Relaxed structures: Zr2Al3

Films of Zr2Al3 with (100) faces were cut to different thicknesses. Each has the bulk's composition, and bare surfaces. The in-plane lattice was held at the bulk's, and all atoms relaxed.

The (100) surface of Zr2Al3 (Fdd2), 4.8 Å film, relaxed in r2SCAN:
10
Lattice="7.5076 0.0086 0 -2.071 5.169 0 0 0 16.6835" pbc="T T F"
Zr 0.251 1.618 6.649
Al 0.081 4.61 6.572
Al 3.034 1.817 7.244
Al 5.267 0.502 7.582
Zr 5.282 3.591 7.847
Zr 1.528 3.587 8.836
Al 1.513 0.497 9.101
Al -0.72 1.813 9.44
Zr 4.005 1.623 10.034
Al 3.834 4.614 10.112

The (100) surface of Zr2Al3 (Fdd2), 4.8 Å film, relaxed in PBEsol:
10
Lattice="7.444 -0.0032 0 -2.0616 5.1455 0 0 0 16.6835" pbc="T T F"
Al 0.101 4.584 6.586
Zr 0.237 1.603 6.704
Al 2.998 1.847 7.212
Al 5.203 0.468 7.569
Zr 5.239 3.551 7.834
Zr 1.517 3.553 8.85
Al 1.481 0.469 9.115
Al -0.724 1.849 9.472
Zr 3.959 1.601 9.979
Al 3.822 4.583 10.098

The (100) surface of Zr2Al3 (Fdd2), 7.2 Å film, relaxed in r2SCAN:
15
Lattice="7.5076 0.0086 0 -2.071 5.169 0 0 0 19.0714" pbc="T T F"
Al 0.128 4.652 6.495
Zr 0.255 1.643 6.624
Al 3.094 1.874 7.231
Al 5.299 0.524 7.63
Zr 5.379 3.607 7.829
Al 1.547 0.566 8.934
Zr 1.477 3.575 8.867
Al -0.716 1.787 9.536
Al 3.927 4.519 10.138
Zr 3.971 1.575 10.204
Zr -0.945 4.072 11.242
Al 1.242 1.898 11.441
Al 1.905 4.396 11.84
Zr 6.188 1.021 12.448
Al 4.202 3.285 12.576

The (100) surface of Zr2Al3 (Fdd2), 7.2 Å film, relaxed in PBEsol:
15
Lattice="7.444 -0.0032 0 -2.0616 5.1455 0 0 0 19.0714" pbc="T T F"
Al 0.192 4.655 6.53
Zr 0.24 1.627 6.678
Al 3.068 1.971 7.194
Al 5.21 0.46 7.61
Zr 5.385 3.581 7.855
Al 1.574 0.566 8.944
Zr 1.434 3.531 8.906
Al -0.698 1.741 9.536
Al 3.853 4.464 10.127
Zr 3.968 1.561 10.165
Zr -0.986 4.014 11.216
Al 1.296 1.877 11.461
Al 1.802 4.449 11.877
Zr 6.147 1.007 12.393
Al 4.091 3.231 12.542

The (100) surface of Zr2Al3 (Fdd2), 9.6 Å film, relaxed in r2SCAN:
20
Lattice="7.5076 0.0086 0 -2.071 5.169 0 0 0 21.4593" pbc="T T F"
Al 0.077 4.628 6.484
Zr 0.218 1.647 6.619
Al 3.06 1.852 7.198
Al 5.282 0.522 7.639
Zr 5.311 3.587 7.819
Al 1.515 0.545 8.895
Zr 1.498 3.586 8.853
Al 6.759 1.831 9.524
Zr 3.92 1.555 10.187
Al 3.942 4.529 10.166
Al 1.224 1.94 11.294
Zr -0.869 4.135 11.273
Al 1.97 4.411 11.936
Zr 6.287 1.006 12.607
Al 4.233 3.134 12.565
Zr 2.593 0.998 13.64
Al 0.492 3.102 13.82
Al -1.729 4.432 14.261
Zr 2.937 4.235 14.84
Al 4.866 2.048 14.975

The (100) surface of Zr2Al3 (Fdd2), 9.6 Å film, relaxed in PBEsol:
20
Lattice="7.444 -0.0032 0 -2.0616 5.1455 0 0 0 21.4593" pbc="T T F"
Al 0.114 4.618 6.521
Zr 0.198 1.634 6.669
Al 3.016 1.908 7.197
Al 5.202 0.476 7.638
Zr 5.287 3.553 7.815
Al 1.497 0.533 8.916
Zr 1.464 3.557 8.898
Al 6.684 1.824 9.538
Al 3.923 4.478 10.149
Zr 3.891 1.525 10.175
Al 1.232 1.907 11.31
Zr -0.862 4.099 11.285
Al 1.931 4.398 11.922
Al 4.188 3.104 12.543
Zr 6.217 0.983 12.562
Zr 2.596 0.981 13.644
Al 0.449 3.05 13.821
Al -1.736 4.482 14.262
Zr 2.889 4.205 14.791
Al 4.866 2.043 14.939

The (100) surface of Zr2Al3 (Fdd2), 11.9 Å film, relaxed in r2SCAN:
25
Lattice="7.5076 0.0086 0 -2.071 5.169 0 0 0 23.8473" pbc="T T F"
Al 0.108 4.641 6.488
Zr 0.244 1.651 6.612
Al 3.083 1.87 7.189
Al 5.305 0.537 7.625
Zr 5.333 3.6 7.819
Al 1.545 0.558 8.895
Zr 1.516 3.602 8.85
Al -0.718 1.827 9.504
Zr 3.962 1.572 10.179
Al 3.956 4.54 10.17
Al 1.257 1.949 11.263
Zr -0.886 4.126 11.266
Al 1.972 4.452 11.924
Zr 6.335 1.02 12.581
Al 4.217 3.135 12.584
Zr 2.521 0.995 13.668
Al 0.476 3.145 13.677
Al 5.73 4.411 14.343
Al 4.969 1.931 14.953
Zr 2.889 4.152 14.997
Zr 0.129 1.515 16.028
Al 0.193 4.488 16.222
Al 2.95 1.817 16.658
Zr 5.156 3.619 17.236
Al 5.26 0.706 17.359

The (100) surface of Zr2Al3 (Fdd2), 11.9 Å film, relaxed in PBEsol:
25
Lattice="7.444 -0.0032 0 -2.0616 5.1455 0 0 0 23.8473" pbc="T T F"
Al 0.147 4.633 6.526
Zr 0.234 1.646 6.666
Al 3.048 1.929 7.188
Al 5.237 0.495 7.632
Zr 5.315 3.568 7.827
Al 1.537 0.548 8.921
Zr 1.491 3.576 8.892
Al -0.716 1.833 9.526
Zr 3.942 1.553 10.158
Al 3.934 4.495 10.165
Al 1.281 1.931 11.284
Zr -0.882 4.094 11.286
Al 1.931 4.469 11.924
Zr 6.286 0.995 12.561
Al 4.153 3.081 12.563
Zr 2.49 0.97 13.689
Al 0.464 3.105 13.682
Al 5.665 4.39 14.321
Al 4.923 1.905 14.926
Zr 2.866 4.127 14.955
Zr 0.105 1.48 16.02
Al 0.221 4.457 16.215
Al 2.877 1.86 16.659
Zr 5.108 3.598 17.181
Al 5.17 0.674 17.321
